Orthorhombic YTlGe from first principles

This crystal was built from YAlGe (Cmcm) by replacing Al by Tl.

How was it computed?
GPAW relaxed the cell in PBE, with GPAW's PBE PAW data sets, plane waves to 550 eV, Gaussian smearing of 0.1 eV. A copy was also relaxed with the machine-learned potential MACE-MPA-0.

Computing times, on virtual CPUs of a shared server
Method | k-points | One run
PBE (GPAW) | 9×9×6 | 2.9 min on 4 CPUs
SCAN (VASP) | 9×9×6 | not given
MACE-MPA-0 | n/a | under 1 s on 1 CPU
One run is the wall time to compute the 6-atom cell from scratch, at fixed geometry with those k-points, plus any analysis of its bands, orbitals and charges, which differs between methods.

The density of states is a broadened average over interpolated bands, and can be 20% or more from the value at the Fermi level itself.

Where are the atoms?
The crystal is orthorhombic (Cmcm). Its primitive cell in POSCAR format:
YTlGe
1.0
2.3345 -5.1701 0
2.3345 5.1701 0
0 0 6.0739
Tl Ge Y
2 2 2
Direct
0 0 0
0 0 0.5
0.3572 0.6428 0.25
0.6428 0.3572 0.75
0.3264 0.6736 0.75
0.6736 0.3264 0.25

What does the calculation predict?
Property | Method and value
Formation energy (eV/atom) | PBE gives −0.405, MACE-MPA-0 gives −0.374
Volume per atom (Å³) | PBE gives 24.44, MACE-MPA-0 gives 24.76
Bulk modulus (GPa) | MACE-MPA-0 gives 56
Density of states at E_F (states/eV per atom) | PBE gives 0.51

It has no band gap in PBE, and the states at the Fermi level are mainly Y d and Ge p. Local-orbital LDA in the program CP2K disagrees on the volume per atom, giving 22.65 Å³.

What is known of its stability?
At 0 K, MACE-MPA-0 finds no imaginary vibration in a supercell of 48 atoms.